Relaxed structures: LiC

In LiC, one C atom in 16 was replaced by B, N or Al. All runs used one cell of 32 atoms, in which the atoms and the lattice relaxed.

B substituting for C in LiC (Immm), 1 in 16, spin-polarized, relaxed in PBEsol (VASP):
{"group": "Fmm2", "cell": {"a": 10.667, "b": 14.335, "c": 9.652}, "sites": [["B", "4a", 0, 0, 0.4245], ["C", "4a", 0, 0, 0.0614], ["C", "4a", 0, 0, 0.5668], ["C", "4a", 0, 0, 0.931], ["C", "8c", 0, 0.2493, 0.9369], ["C", "8c", 0, 0.2494, 0.0673], ["C", "16e", 0.2481, 0.1259, 0.1871], ["C", "16e", 0.2485, 0.1249, 0.3176], ["Li", "8d", 0.1195, 0, 0.7475], ["Li", "8d", 0.1305, 0, 0.2308], ["Li", "16e", 0.1188, 0.2498, 0.2521], ["Li", "16e", 0.1295, 0.1235, 0.5062], ["Li", "16e", 0.1314, 0.1268, 0.9999]]}

N substituting for C in LiC (Immm), 1 in 16, spin-polarized, relaxed in PBEsol (VASP):
{"group": "Fmm2", "cell": {"a": 10.639, "b": 14.106, "c": 9.579}, "sites": [["C", "4a", 0, 0, 0.0692], ["C", "4a", 0, 0, 0.5604], ["C", "4a", 0, 0, 0.9372], ["C", "8c", 0, 0.2484, 0.5649], ["C", "8c", 0, 0.249, 0.4331], ["C", "16e", 0.2486, 0.1246, 0.6839], ["C", "16e", 0.2493, 0.1243, 0.3157], ["Li", "8d", 0.1206, 0, 0.2525], ["Li", "8d", 0.121, 0, 0.7528], ["Li", "16e", 0.1193, 0.25, 0.7492], ["Li", "16e", 0.1298, 0.1244, 0.0002], ["Li", "16e", 0.1343, 0.1303, 0.4992], ["N", "4a", 0, 0, 0.4335]]}

Al substituting for C in LiC (Immm), 1 in 16, spin-polarized, relaxed in PBEsol (VASP):
32
Lattice="0 -4.8472 -5.5194 0 -4.5655 5.2595 -7.3817 4.7063 0.1299" pbc="T T T"
Li -3.673 -2.536 -4.163
Li -1.83 -4.799 -4.01
Li -5.564 -0.093 -3.881
C -5.51 -2.871 -2.879
C -1.945 -2.991 -2.836
C -1.943 -1.735 -2.733
C -1.469 -6.535 -2.396
C -5.925 -1.828 -2.266
Li -0.006 -2.437 -1.42
Li -2.022 -0.113 -1.395
Al -0.006 -5.73 -1.263
Li -3.823 -2.289 -1.336
Li -1.993 -4.306 -1.226
Li -5.401 0.4 -1.096
C -0.006 -0.516 -0.257
C -3.752 -5.326 -0.088
C -0.006 -4.264 -0.117
C -3.808 -4.07 -0.081
C -3.642 -0.62 0.042
C -3.586 0.636 0.049
C -0.006 -8.799 0.059
Li -0.006 -2.472 1.03
Li -0.006 -6.995 1.2
Li -1.719 -4.528 1.243
Li -3.721 -2.395 1.226
Li -5.675 0.178 1.372
C -1.884 -2.73 2.51
C -5.449 -2.85 2.554
C -5.451 -1.594 2.656
Li -0.006 -3.297 3.519
Li -5.372 0.028 3.994
Li -3.571 -2.148 4.053
